Relaxed structures: BN

In BN, every B atom was replaced by Al or Ga. Each began in the structure of BN, and the atoms and the lattice relaxed within its symmetry.

BN (F-43m), relaxed in PBE+D3(BJ) (GPAW):
{"group": "F-43m", "cell": {"a": 3.605}, "sites": [["B", "4a", 0, 0, 0], ["N", "4d", 0.25, 0.25, 0.75]]}

BN (F-43m), relaxed in r2SCAN+D3(BJ) (GPAW):
{"group": "F-43m", "cell": {"a": 3.6}, "sites": [["B", "4a", 0, 0, 0], ["N", "4d", 0.25, 0.25, 0.75]]}

GaN (F-43m), relaxed in PBE+D3(BJ) (GPAW):
{"group": "F-43m", "cell": {"a": 4.572}, "sites": [["Ga", "4a", 0, 0, 0], ["N", "4d", 0.25, 0.25, 0.75]]}

GaN (F-43m), relaxed in r2SCAN+D3(BJ) (GPAW):
{"group": "F-43m", "cell": {"a": 4.528}, "sites": [["Ga", "4a", 0, 0, 0], ["N", "4d", 0.25, 0.25, 0.75]]}
